Crystal record: Rb2CdZnBi2 (P-6m2)

Rb2CdZnBi2 was built from Rb2CdZnSb2 (P-6m2) by replacing Sb by Bi.

The geometry is from r2SCAN (VASP, 450 eV cutoff) under symmetry constraints. Values from PBEsol (VASP), the machine-learned potential PET-MAD-S 1.6+D3(BJ) and LAK (VASP) follow a separate relaxation.

Computing times, on virtual CPUs of a shared Intel Xeon server
Method | k-points | One run
r2SCAN (VASP) | 7×7×3 | not given
r2SCAN (GPAW) | 7×7×3 | 3.2 min on 4 CPUs
PBEsol (VASP) | 7×7×3 | not given
LAK (VASP) | 7×7×3 | not given
PBEsol0 (VASP) | 4×4×2 | not given
PET-MAD-S 1.6+D3(BJ) | n/a | under 1 s on 1 CPU
One run is the wall time to compute the 6-atom cell from scratch, at fixed geometry with those k-points, plus any analysis of its bands, orbitals and charges, which differs between methods. Semilocal runs correct the energies, forces and stresses of PBEsol0 (VASP) for a coarse k-mesh, and a single run's time leaves them out.

Property | r2SCAN | PBEsol | PET-MAD-S 1.6+D3(BJ) | LAK
Formation energy (eV/atom) | −0.382 | −0.253 | −0.367 | −0.396
Volume per atom (Å³) | 38.36 | 37.30 | 36.29 | 40.83
Bulk modulus (GPa) | n/a | 21 | 24 | n/a
Shear modulus (GPa) | n/a | 13 | 16 | n/a
Debye temperature from elasticity (K) | n/a | 152 | 165 | n/a
Highest TO phonon at Γ (cm⁻¹) | n/a | 159 | 159 | n/a

It has no band gap in r2SCAN. The hybrid HSE06 in the program VASP has no result, as it failed a test of convergence.

At 0 K, PBEsol finds a vibration that is very soft or unstable, though BEEF-vdW in the program VASP finds no imaginary vibration at the zone centre.

The crystal is hexagonal (P-6m2). Its primitive cell in extended XYZ format, in Å:
6
Lattice="4.8645 0 0 -2.4322 4.2127 0 0 0 11.2313" pbc="T T T"
Zn 2.432 1.404 5.616
Rb 0 0 2.858
Rb 0 0 8.373
Cd 0 2.808 0
Bi 0 2.808 5.616
Bi 2.432 1.404 0